Relaxed structures: Rh2PdCu9

In Rh2PdCu9, one Cu atom in 36 (site 3 of 4) was replaced by Ni or Au. All runs used one cell of 48 atoms, in which the atoms and the lattice relaxed.

Rh2PdCu9 (P4/mmm), relaxed in r2SCAN:
{"group": "P4/mmm", "cell": {"a": 3.652, "c": 10.993}, "sites": [["Cu", "1c", 0.5, 0.5, 0], ["Cu", "2e", 0, 0.5, 0.5], ["Cu", "2h", 0.5, 0.5, 0.3334], ["Cu", "4i", 0, 0.5, 0.1684], ["Pd", "1a", 0, 0, 0], ["Rh", "2g", 0, 0, 0.3347]]}

Rh2PdCu9 (P4/mmm), relaxed in PBEsol:
{"group": "P4/mmm", "cell": {"a": 3.638, "c": 10.926}, "sites": [["Cu", "1c", 0.5, 0.5, 0], ["Cu", "2e", 0, 0.5, 0.5], ["Cu", "2h", 0.5, 0.5, 0.3333], ["Cu", "4i", 0, 0.5, 0.1682], ["Pd", "1a", 0, 0, 0], ["Rh", "2g", 0, 0, 0.3347]]}

Ni substituting for Cu (site 3 of 4) in Rh2PdCu9 (P4/mmm), 1 in 36, relaxed in r2SCAN:
{"group": "I4mm", "cell": {"a": 7.296, "c": 21.998}, "sites": [["Cu", "2a", 0, 0, 0.0833], ["Cu", "2a", 0, 0, 0.2496], ["Cu", "2a", 0, 0, 0.5836], ["Cu", "2a", 0, 0, 0.7501], ["Cu", "2a", 0, 0, 0.9168], ["Cu", "4b", 0, 0.5, 0.083], ["Cu", "4b", 0, 0.5, 0.2504], ["Cu", "4b", 0, 0.5, 0.4168], ["Cu", "8d", 0, 0.2483, 0.5001], ["Cu", "8d", 0, 0.2484, 0.334], ["Cu", "8d", 0, 0.2497, 0.9995], ["Cu", "8d", 0, 0.2499, 0.8347], ["Cu", "8d", 0, 0.2501, 0.6657], ["Cu", "8d", 0, 0.2503, 0.1659], ["Ni", "2a", 0, 0, 0.4162], ["Pd", "8c", 0.2495, 0.2495, 0.7501], ["Rh", "8c", 0.2479, 0.2479, 0.4174], ["Rh", "8c", 0.2494, 0.2494, 0.0826]]}

Ni substituting for Cu (site 3 of 4) in Rh2PdCu9 (P4/mmm), 1 in 36, relaxed in PBEsol:
{"group": "I4mm", "cell": {"a": 7.271, "c": 21.85}, "sites": [["Cu", "2a", 0, 0, 0.0833], ["Cu", "2a", 0, 0, 0.2496], ["Cu", "2a", 0, 0, 0.5836], ["Cu", "2a", 0, 0, 0.7501], ["Cu", "2a", 0, 0, 0.9167], ["Cu", "4b", 0, 0.5, 0.083], ["Cu", "4b", 0, 0.5, 0.2504], ["Cu", "4b", 0, 0.5, 0.4167], ["Cu", "8d", 0, 0.2484, 0.5], ["Cu", "8d", 0, 0.2485, 0.334], ["Cu", "8d", 0, 0.2498, 0.9995], ["Cu", "8d", 0, 0.2499, 0.8346], ["Cu", "8d", 0, 0.2501, 0.6659], ["Cu", "8d", 0, 0.2503, 0.166], ["Ni", "2a", 0, 0, 0.4162], ["Pd", "8c", 0.2496, 0.2496, 0.7501], ["Rh", "8c", 0.2483, 0.2483, 0.4173], ["Rh", "8c", 0.2496, 0.2496, 0.0826]]}

Au substituting for Cu (site 3 of 4) in Rh2PdCu9 (P4/mmm), 1 in 36, relaxed in r2SCAN:
{"group": "I4mm", "cell": {"a": 7.36, "c": 21.897}, "sites": [["Au", "2a", 0, 0, 0.4164], ["Cu", "2a", 0, 0, 0.0842], ["Cu", "2a", 0, 0, 0.2504], ["Cu", "2a", 0, 0, 0.5828], ["Cu", "2a", 0, 0, 0.749], ["Cu", "2a", 0, 0, 0.9167], ["Cu", "4b", 0, 0.5, 0.0843], ["Cu", "4b", 0, 0.5, 0.2489], ["Cu", "4b", 0, 0.5, 0.4168], ["Cu", "8d", 0, 0.2486, 0.8329], ["Cu", "8d", 0, 0.2486, 0.0015], ["Cu", "8d", 0, 0.2495, 0.6657], ["Cu", "8d", 0, 0.2495, 0.1658], ["Cu", "8d", 0, 0.2569, 0.5008], ["Cu", "8d", 0, 0.2577, 0.3333], ["Pd", "8c", 0.2498, 0.2498, 0.2494], ["Rh", "8c", 0.2423, 0.2423, 0.9175], ["Rh", "8c", 0.2497, 0.2497, 0.5832]]}

Au substituting for Cu (site 3 of 4) in Rh2PdCu9 (P4/mmm), 1 in 36, relaxed in PBEsol:
{"group": "I4mm", "cell": {"a": 7.331, "c": 21.757}, "sites": [["Au", "2a", 0, 0, 0.4164], ["Cu", "2a", 0, 0, 0.0842], ["Cu", "2a", 0, 0, 0.2505], ["Cu", "2a", 0, 0, 0.5828], ["Cu", "2a", 0, 0, 0.7491], ["Cu", "2a", 0, 0, 0.9167], ["Cu", "4b", 0, 0.5, 0.0843], ["Cu", "4b", 0, 0.5, 0.249], ["Cu", "4b", 0, 0.5, 0.4168], ["Cu", "8d", 0, 0.2486, 0.0013], ["Cu", "8d", 0, 0.2486, 0.833], ["Cu", "8d", 0, 0.2495, 0.6658], ["Cu", "8d", 0, 0.2495, 0.1659], ["Cu", "8d", 0, 0.2565, 0.5008], ["Cu", "8d", 0, 0.2572, 0.3332], ["Pd", "8c", 0.2499, 0.2499, 0.2494], ["Rh", "8c", 0.2428, 0.2428, 0.9174], ["Rh", "8c", 0.2498, 0.2498, 0.5832]]}
